Relaxed structures: Cs2AuInI6

In Cs2AuInI6, every I atom was replaced by Cl or Br. Each began in the structure of Cs2AuInI6, and the atoms and the lattice relaxed within its symmetry.

Cs2AuInI6 (P4/mmm), unstable to distortion according to a learned potential, relaxed in PBEsol (VASP):
{"group": "P4/mmm", "cell": {"a": 5.824, "c": 11.753}, "sites": [["Au", "1b", 0, 0, 0.5], ["Cs", "2h", 0.5, 0.5, 0.2627], ["I", "2e", 0, 0.5, 0.5], ["I", "2f", 0, 0.5, 0], ["I", "2g", 0, 0, 0.2495], ["In", "1a", 0, 0, 0]]}

Cs2AuInBr6 (P4/mmm), held on the lattice of Cs2AuInI6, relaxed in PBEsol (VASP):
{"group": "P4/mmm", "cell": {"a": 5.824, "c": 11.751}, "sites": [["Au", "1b", 0, 0, 0.5], ["Br", "2e", 0, 0.5, 0.5], ["Br", "2f", 0, 0.5, 0], ["Br", "2g", 0, 0, 0.2229], ["Cs", "2h", 0.5, 0.5, 0.2764], ["In", "1a", 0, 0, 0]]}
